Crystal record: Ba4CaO5 (I4/m)

Ba4CaO5 was derived from Ba4SrO5 (I4/m) by replacing Sr by Ca.

Method
Structure relaxed by HSE06 in our DFT code. Also run on that structure: the hybrid B3LYP+SOC (our DFT code). Relaxed separately: r2SCAN (our DFT code).

Computing times, on virtual CPUs of a shared AMD EPYC server
Method | k-points | One run
HSE06 (our DFT code) | 6×6×6 | 40 s on 6 CPUs
r2SCAN (our DFT code) | 6×6×6 | 47 s on 1 CPU
SCAN+rVV10 (VASP) | 6×6×6 | not given
rSCAN (VASP) | 6×6×6 | not given
B3LYP+SOC (our DFT code) | 3×3×3 | 2.4 min on 2 CPUs
One run is the wall time to compute the 10-atom cell from scratch, at fixed geometry with those k-points, plus any analysis of its bands, orbitals and charges, which differs between methods.

A machine-learned potential finds that this structure, once disturbed, distorts and gains at least 6 meV per atom. B3LYP is a global hybrid with parameters that were fitted to molecules.

Structure
The crystal is tetragonal (I4/m). Its primitive cell in extended XYZ format, in Å:
10
Lattice="-4.2605 4.2605 2.7093 4.2605 -4.2605 2.7093 4.2605 4.2605 -2.7093" pbc="T T T"
O 0 0 2.709
O 6.18 0.778 0
O -1.919 3.482 2.709
O 0.778 2.341 0
O 3.482 1.919 2.709
Ca 0 0 0
Ba 3.373 1.743 0
Ba 0.887 2.518 2.709
Ba 1.743 5.148 0
Ba 2.518 -0.887 2.709

Ba has 6 O at 2.66 to 2.97 Å; Ca has 6 O at 2.47 to 2.71 Å.

Properties
Property | Method and value
Band gap (eV) | HSE06 gives 3.52, r2SCAN gives 2.57, B3LYP+SOC gives 3.94
Formation energy (eV/atom) | HSE06 gives −2.589, r2SCAN gives −2.794
Volume per atom (Å³) | HSE06 gives 19.67, r2SCAN gives 19.76
Harmonic-mean hole mass (m_e) | HSE06 gives 0.91, r2SCAN gives 0.97

In HSE06 the gap is direct.

Stability
At 0 K, PBEsol in our DFT code finds it unstable, with imaginary vibration at the zone centre (down to 140i cm⁻¹).